Magnetic moments of NaMn4F13 (I-4)

The starting structure is that of KSb4F13 (I-4), with Sb replaced by Mn, and K replaced by Na.

VASP relaxed the atoms and the lattice in PBE+U, with PBE PAW potentials (F, Na_pv, Mn_pv), a 520 eV cutoff, Gaussian smearing of 0.05 eV, U = 3.9 eV on Mn d and 5×5×5 k-points along the computed cell's own vectors. r2SCAN was run once at that geometry, with no U, from the same starting spins. The spins are collinear and spin–orbit coupling is left out, so no moment has an orbital part. An atom's moment is the part within a sphere round it, so the atoms' moments needn't add up to the cell's. In a test, such moments on V to Ni lay typically 0.2 to 0.4 μB from measured ordered moments. In a test, a search of spin orders like the one below ended with antiparallel spins for three in four known antiferromagnets, and with parallel ones for seven in eight ferromagnets.

Computing times, on virtual CPUs of a shared server
Method | k-points | Work | Runs | Total CPU time
PBE+U (VASP) | 5×5×5 | 1 cell of 18 atoms, relaxed | 4 | 2.8 h
r2SCAN (VASP) | 5×5×5 | 1 cell of 18 atoms, fixed geometry | 1 | 63 min
A total includes any relaxation, mostly from another method's geometry, and further runs for band edges, spin states, other properties or references, whose cells and meshes can differ.

A machine-learned potential finds that the relaxed structure, once disturbed, distorts and gains about 39 meV per atom or more. The atoms moved far, or the cell changed much in shape, as it relaxed. So its bonds may not be those of the starting structure. The PBE+U formation energy is against the pure elements, each relaxed by the same method but with no U on Mn. It includes the fitted corrections of Wang et al. (2021) that the Materials Project uses: −0.462 eV for each F and −1.668 eV for each Mn. In a test on known compounds, such values lay typically 0.05 eV per atom from measured enthalpies, and over 0.18 in one case of ten. It doesn't show whether the crystal is stable against other compounds.

The crystal is tetragonal, I-4 (No. 82), with a = 9.495 Å, c = 4.777 Å. These and the sites are of the conventional cell, and the computed one has 18 atoms.

Element | Site | Position | Spin moment in PBE+U (μB) | Spin moment in r2SCAN (μB)
F | 8g | 0.2381, 0.3871, 0.1782 | −0.02 | 0.01
F | 8g | 0.1074, 0.1379, 0.1387 | 0.01 | 0.03
F | 2c | 0, 1/2, 1/4 | 0.06 | 0.09
F | 8g | 0.4021, 0.1621, 0.1847 | 0.00 | 0.02
Na | 2b | 0, 0, 1/2 | 0.00 | 0.00
Mn | 8g | 0.0089, 0.7091, 0.0108 | 3.88 | 3.79

Property | Method and value
Net spin moment of the 18-atom cell | PBE+U gives 16.00 μB, r2SCAN gives 15.99 μB
Formation energy | PBE+U gives −2.685 eV/atom
Volume | PBE+U gives 11.96 Å³ per atom

In PBE+U the state given has parallel spins, and a gap at the computed k-points. Its spins started with sizes of 5 μB on Mn. The crystal was first relaxed from a start with parallel spins, and two other patterns of signs were then tried at that geometry. The first state is the one given. The nearest other had antiparallel spins that don't cancel, with a net moment of 8.00 μB for this cell, and lay 4 meV per atom of Mn above it. So small a difference leaves the true order open. The relaxation kept the symmetry of the atoms and their starting spins. Any distortions of under 0.02 Å were then averaged out.